Ni2Pd4Cu3In3 (P3m1)

Ni2Pd4Cu3In3 was derived from Ni2Ag4Cu3Sn3 (P3m1; itself made from Cu3Sn by substitution) by replacing Ag by Pd, then replacing Sn by In.

r2SCAN: meta-GGA DFT (VASP), gave the structure
SevenNet-l3i5: machine-learned potential, relaxed for itself
LDA: plane-wave DFT (GPAW), at the r2SCAN geometry
WC: all-electron DFT with the Wu-Cohen GGA (FLEUR), at the r2SCAN geometry

Computing times, on virtual CPUs of a shared Intel Xeon server
Method | k-points | One run
r2SCAN (VASP) | 8×8×3 | not given
r2SCAN (GPAW) | 8×8×3 | 26 min on 8 CPUs
LDA (GPAW) | 8×8×3 | 3.9 min on 4 CPUs
WC (FLEUR) | 8×8×3 | not given
revTPSS (VASP) | 8×8×3 | not given
SevenNet-l3i5 | n/a | under 1 s on 1 CPU
One run is the wall time to compute the 12-atom cell from scratch, at fixed geometry with those k-points, plus any analysis of its bands, orbitals and charges, which differs between methods.

A machine-learned potential finds that this structure, once disturbed, distorts and gains at least 34 meV per atom. The properties listed below are for a state with no moment on Ni. The density of states is a broadened average over interpolated bands, and can be 20% or more from the value at the Fermi level itself.

Property | Method and value
Formation energy (eV/atom) | r2SCAN gives −0.214, SevenNet-l3i5 gives −0.213
Volume per atom (Å³) | r2SCAN gives 14.70, SevenNet-l3i5 gives 15.15
Density of states within 0.4 eV of E_F (states/eV per atom) | r2SCAN gives 0.52, LDA gives 0.57, WC gives 0.57

It has no band gap in r2SCAN, and the states at the Fermi level are mainly Ni d and Pd d.

At 0 K, SevenNet-l3i5 finds almost no stiffness against one strain.

The crystal is trigonal (P3m1). Its primitive cell in extended XYZ format, in Å:
12
Lattice="4.3644 0 0 -2.1822 3.7797 0 0 0 10.6933" pbc="T T T"
Ni 2.182 1.26 0.756
Ni 2.182 1.26 9.028
Cu 0 0 5.384
Cu 0 2.52 4.471
Cu 0 2.52 9.754
Pd 0 2.52 1.661
Pd 0 0 2.805
Pd 2.182 1.26 6.172
Pd 0 0 8.093
In 0 0 0.075
In 2.182 1.26 3.459
In 0 2.52 7.157